Relaxed structures: LiAg2AlF6

In LiAg2AlF6, every Li atom was replaced by Na or K. Each began in the structure of LiAg2AlF6, and the atoms and the lattice relaxed within its symmetry.

LiAg2AlF6 (Fm-3m), relaxed in HSE06 (VASP):
{"group": "Fm-3m", "cell": {"a": 7.709}, "sites": [["Ag", "8c", 0.25, 0.25, 0.25], ["Al", "4b", 0, 0, 0.5], ["F", "24e", 0, 0, 0.2647], ["Li", "4a", 0, 0, 0]]}

LiAg2AlF6 (Fm-3m), relaxed in PBEsol (Quantum ESPRESSO):
{"group": "Fm-3m", "cell": {"a": 7.628}, "sites": [["Ag", "8c", 0.25, 0.25, 0.25], ["Al", "4b", 0, 0, 0.5], ["F", "24e", 0, 0, 0.2617], ["Li", "4a", 0, 0, 0]]}

LiAg2AlF6 (Fm-3m), relaxed in r2SCAN (VASP):
{"group": "Fm-3m", "cell": {"a": 7.612}, "sites": [["Ag", "8c", 0.25, 0.25, 0.25], ["Al", "4b", 0, 0, 0.5], ["F", "24e", 0, 0, 0.2623], ["Li", "4a", 0, 0, 0]]}

LiAg2AlF6 (Fm-3m), relaxed in MS0 (VASP):
{"group": "Fm-3m", "cell": {"a": 7.666}, "sites": [["Ag", "8c", 0.25, 0.25, 0.25], ["Al", "4b", 0, 0, 0.5], ["F", "24e", 0, 0, 0.2632], ["Li", "4a", 0, 0, 0]]}

LiAg2AlF6 (Fm-3m), relaxed in vdW-DF-C09 (SIESTA):
{"group": "Fm-3m", "cell": {"a": 7.622}, "sites": [["Ag", "8c", 0.25, 0.25, 0.25], ["Al", "4b", 0, 0, 0.5], ["F", "24e", 0, 0, 0.2602], ["Li", "4a", 0, 0, 0]]}

NaAg2AlF6 (Fm-3m), unstable to distortion according to a learned potential, relaxed in MS0 (VASP):
{"group": "Fm-3m", "cell": {"a": 7.941}, "sites": [["Ag", "8c", 0.25, 0.25, 0.25], ["Al", "4b", 0, 0, 0.5], ["F", "24e", 0, 0, 0.2727], ["Na", "4a", 0, 0, 0]]}

NaAg2AlF6 (Fm-3m), unstable to distortion according to a learned potential, relaxed in vdW-DF-C09 (SIESTA):
{"group": "Fm-3m", "cell": {"a": 7.895}, "sites": [["Ag", "8c", 0.25, 0.25, 0.25], ["Al", "4b", 0, 0, 0.5], ["F", "24e", 0, 0, 0.2698], ["Na", "4a", 0, 0, 0]]}

KAg2AlF6 (Fm-3m), unstable to distortion according to a learned potential, relaxed in PBEsol (Quantum ESPRESSO):
{"group": "Fm-3m", "cell": {"a": 8.371}, "sites": [["Ag", "8c", 0.25, 0.25, 0.25], ["Al", "4b", 0, 0, 0.5], ["F", "24e", 0, 0, 0.2846], ["K", "4a", 0, 0, 0]]}

KAg2AlF6 (Fm-3m), unstable to distortion according to a learned potential, relaxed in r2SCAN (VASP):
{"group": "Fm-3m", "cell": {"a": 8.366}, "sites": [["Ag", "8c", 0.25, 0.25, 0.25], ["Al", "4b", 0, 0, 0.5], ["F", "24e", 0, 0, 0.2857], ["K", "4a", 0, 0, 0]]}

KAg2AlF6 (Fm-3m), unstable to distortion according to a learned potential, relaxed in MS0 (VASP):
{"group": "Fm-3m", "cell": {"a": 8.438}, "sites": [["Ag", "8c", 0.25, 0.25, 0.25], ["Al", "4b", 0, 0, 0.5], ["F", "24e", 0, 0, 0.2867], ["K", "4a", 0, 0, 0]]}

KAg2AlF6 (Fm-3m), unstable to distortion according to a learned potential, relaxed in vdW-DF-C09 (SIESTA):
{"group": "Fm-3m", "cell": {"a": 8.343}, "sites": [["Ag", "8c", 0.25, 0.25, 0.25], ["Al", "4b", 0, 0, 0.5], ["F", "24e", 0, 0, 0.2826], ["K", "4a", 0, 0, 0]]}
